Relaxed structures: TaMnIrRh

One point defect at a time was put into TaMnIrRh: Mn vacancy; Ir-on-Ta antisite. The perfect cell has 32 atoms. Its lattice was held, and the atoms relaxed.

A neutral Mn vacancy in TaMnIrRh (I-4m2), 32-atom cell, spin-polarized, relaxed in PBEsol:
{"group": "I-4m2", "cell": {"a": 7.814, "c": 14.881}, "sites": [["Ir", "8i", 0, 0.2503, 0.3789], ["Ir", "8i", 0, 0.2528, 0.8727], ["Mn", "2b", 0, 0, 0.5], ["Mn", "4f", 0, 0.5, 0.5005], ["Mn", "8h", 0.2486, 0.2514, 0.25], ["Rh", "8i", 0, 0.2486, 0.6221], ["Rh", "8i", 0, 0.2507, 0.1263], ["Ta", "2c", 0, 0.5, 0.25], ["Ta", "2d", 0, 0.5, 0.75], ["Ta", "4e", 0, 0, 0.2502], ["Ta", "8g", 0.2378, 0.2378, 0]]}

A neutral Ir-on-Ta antisite in TaMnIrRh (I-4m2), 32-atom cell, spin-polarized, relaxed in PBEsol:
{"group": "I-4m2", "cell": {"a": 7.814, "c": 14.881}, "sites": [["Ir", "2b", 0, 0, 0.5], ["Ir", "8i", 0, 0.2462, 0.6254], ["Ir", "8i", 0, 0.2501, 0.1233], ["Mn", "2c", 0, 0.5, 0.25], ["Mn", "2d", 0, 0.5, 0.75], ["Mn", "4e", 0, 0, 0.2468], ["Mn", "8g", 0.2397, 0.2397, 0.5], ["Rh", "8i", 0, 0.2481, 0.3749], ["Rh", "8i", 0, 0.2511, 0.8765], ["Ta", "2a", 0, 0, 0], ["Ta", "4f", 0, 0.5, 0.5003], ["Ta", "8h", 0.2491, 0.2509, 0.75]]}
